Computed properties of InScPCl (P4mm)

This crystal was built from InGaPI (P4mm; itself made from InTe by substitution) by replacing Ga by Sc, then replacing I by Cl.

Method
We optimised the atoms and lattice with plane-wave rev-vdW-DF2 in VASP, keeping the symmetry.

Computing times, on virtual CPUs of a shared server
Method | k-points | One run
rev-vdW-DF2 (VASP) | 10×10×4 | 2.7 min on 1 CPU
LAK (VASP) | 10×10×4 | 7.1 min on 2 CPUs
One run is the wall time to compute the 4-atom cell from scratch, at fixed geometry with those k-points, plus any analysis of its bands, orbitals and charges, which differs between methods.

A machine-learned potential finds that this structure, once disturbed, distorts and gains at least 206 meV per atom. The formation energy's elemental references include orthorhombic P.

Structure
data_InScPCl
_symmetry_space_group_name_H-M 'P4mm'
_symmetry_Int_Tables_number 99
_cell_length_a 3.603
_cell_length_b 3.603
_cell_length_c 8.152
_cell_angle_alpha 90
_cell_angle_beta 90
_cell_angle_gamma 90
loop_
_atom_site_label
_atom_site_fract_x
_atom_site_fract_y
_atom_site_fract_z
P1 0.5 0.5 0.1609
Sc1 0 0 0.1385
In1 0 0 0.5089
Cl1 0.5 0.5 0.6917

Properties
Property | rev-vdW-DF2
Formation energy (eV/atom) | −0.861
Volume per atom (Å³) | 26.46

It has no band gap in rev-vdW-DF2.